Relaxed structures: InGa2Bi3

Biaxial strain was applied to InGa2Bi3 in the (001) plane. Positive strain is tensile. The atoms and the rest of the lattice relaxed, so that the only stress is the imposed one.

InGa2Bi3 (I-4m2), +1% biaxial strain in the (001) plane, relaxed in PBE (VASP):
{"group": "I-4m2", "cell": {"a": 4.698, "c": 19.595}, "sites": [["Bi", "2a", 0, 0, 0], ["Bi", "4e", 0, 0, 0.3406], ["Ga", "4f", 0, 0.5, 0.5799], ["In", "2c", 0, 0.5, 0.25]]}

InGa2Bi3 (I-4m2), +2% biaxial strain in the (001) plane, relaxed in PBE (VASP):
{"group": "I-4m2", "cell": {"a": 4.745, "c": 19.372}, "sites": [["Bi", "2a", 0, 0, 0], ["Bi", "4e", 0, 0, 0.3406], ["Ga", "4f", 0, 0.5, 0.5799], ["In", "2c", 0, 0.5, 0.25]]}

InGa2Bi3 (I-4m2), +3% biaxial strain in the (001) plane, relaxed in PBE (VASP):
{"group": "I-4m2", "cell": {"a": 4.792, "c": 19.145}, "sites": [["Bi", "2a", 0, 0, 0], ["Bi", "4e", 0, 0, 0.3406], ["Ga", "4f", 0, 0.5, 0.5799], ["In", "2c", 0, 0.5, 0.25]]}

InGa2Bi3 (I-4m2), +3% biaxial strain in the (001) plane, other dimensions held, relaxed in PBE (VASP):
{"group": "I-4m2", "cell": {"a": 4.792, "c": 19.812}, "sites": [["Bi", "2a", 0, 0, 0], ["Bi", "4e", 0, 0, 0.3404], ["Ga", "4f", 0, 0.5, 0.58], ["In", "2c", 0, 0.5, 0.25]]}
